Trigonal Sn5C2Ge3 from first principles

Sn5C2Ge3 was built from Si5C2Ge3 (R3m; itself made from SiGe by substitution) by replacing Si by Sn.

Method
Structure relaxed by r2SCAN in the program VASP. Relaxed separately: the machine-learned potential PET-OMAD-S.

Computing times, on virtual CPUs of a shared Intel Xeon server
Method | k-points | One run
r2SCAN (VASP) | 8×8×8 | 2.9 min on 12 CPUs
PET-OMAD-S | n/a | under 1 s on 1 CPU
One run is the wall time to compute the 10-atom cell from scratch, at fixed geometry with those k-points, plus any analysis of its bands, orbitals and charges, which differs between methods.

The formation energy's elemental references include diamond-cubic C. The density of states is a broadened average over interpolated bands, and can be 20% or more from the value at the Fermi level itself.

Structure
The crystal is trigonal (R3m). Its primitive cell in JSON:
{"lattice_angstrom": [[-2.0131, 3.4869, 0.0], [-4.0263, 0.0, 0.0], [2.0131, -1.1623, 16.7288]], "species": ["C", "C", "Sn", "Sn", "Sn", "Sn", "Sn", "Ge", "Ge", "Ge"], "fractional": [[0.6513, 0.6513, 0.9539], [0.448, 0.448, 0.344], [0.9969, 0.9969, 0.9906], [0.6074, 0.6074, 0.8222], [0.2006, 0.2006, 0.6019], [0.7934, 0.7934, 0.3802], [0.404, 0.404, 0.212], [0.2527, 0.2527, 0.7582], [0.8462, 0.8462, 0.5386], [0.0494, 0.0494, 0.1483]]}

Properties
Formation energy (eV/atom): r2SCAN gives 0.556, PET-OMAD-S gives 0.540
Volume per atom (Å³): r2SCAN gives 23.49, PET-OMAD-S gives 22.99
Bulk modulus (GPa): PET-OMAD-S gives 68
Density of states at E_F (states/eV per atom): r2SCAN gives 0.14

It has no band gap in r2SCAN.

Stability
At 0 K, PET-OMAD-S finds no imaginary vibration in a supercell of 40 atoms. In r2SCAN it is unstable against its elements.